Crystal record: ZrTiMn2Co2 (Imm2)

ZrTiMn2Co2 was modelled from ZrTiMn4 (F-43m) by making a 1 + 1 superlattice of Mn and Co (001) planes.

The geometry is from PBEsol (our DFT code, 420 eV cutoff) under symmetry constraints. Single-point runs followed with all-electron LDA (VWN) (FLEUR). Values from the machine-learned potential PET-OMat-S follow a separate relaxation.

Computing times, on virtual CPUs of a shared AMD EPYC server
Method | k-points | One run
PBEsol (our DFT code) | 10×10×10 | 1.9 min on 2 CPUs
LDA (VWN) (FLEUR) | 10×10×10 | not given
r2SCAN (our DFT code) | 10×10×10 | 3.5 min on 1 CPU
mBEEF (VASP) | 10×10×10 | not given
PET-OMat-S | n/a | under 1 s on 1 CPU
PBEsol+DMFT (w2dynamics) | 10×10×10 | not given
One run is the wall time to compute the 6-atom cell from scratch, at fixed geometry with those k-points, plus any analysis of its bands, orbitals and charges, which differs between methods. DMFT's k-points and times are for primitive cells, which can have fewer atoms, and one run covers its bands and all the iterations of its loop.

The formation energy's elemental references include antiferromagnetic fcc Mn. The density of states is a broadened average over interpolated bands, and can be 20% or more from the value at the Fermi level itself. The spins were started parallel, and another order may lie lower.

Property | PBEsol | PET-OMat-S | LDA (VWN)
Formation energy (eV/atom) | −0.308 | −0.298 | n/a
Spin moment per atom (μB) | 0.29 | n/a | 0.19
Volume per atom (Å³) | 12.78 | 13.41 | n/a
Bulk modulus (GPa) | 200 | 139 | n/a
Density of states within 0.4 eV of E_F (states/eV per atom) | 1.23 | n/a | 1.30
Shear modulus (GPa) | 79 | 54 | n/a
Debye temperature from elasticity (K) | 450 | 374 | n/a

It has no band gap in PBEsol, and the states at the Fermi level are mainly Mn d and Co d. r2SCAN-L in the program VASP has no result, as it failed a test of convergence. The hybrid HSE06 in our DFT code has no result, as its electronic state failed the program's own checks. Dynamical mean-field theory (PBEsol+DMFT in w2dynamics; U = 7.3 eV and J = 0.88 eV on Co d; U = 6 eV and J = 0.76 eV on Mn d; U = 3.7 eV and J = 0.57 eV on Ti d) describes the paramagnet at 600 K. Such results depend on U and J. The paramagnet is a Fermi liquid. It has a mass enhancement of 1.7 and unscreened d moments of up to 0.8 μB.

At 0 K, PBEsol finds no imaginary vibration at the zone centre.

The crystal is orthorhombic (Imm2). Its primitive cell in extended XYZ format, in Å:
6
Lattice="4.578 0 0 0 4.868 0 2.289 2.434 3.44" pbc="T T T"
Ti 2.289 4.868 1.781
Co 4.578 3.659 2.557
Co 4.578 6.077 2.557
Mn 3.414 2.434 0.852
Mn 1.164 2.434 0.852
Zr 2.289 2.434 3.44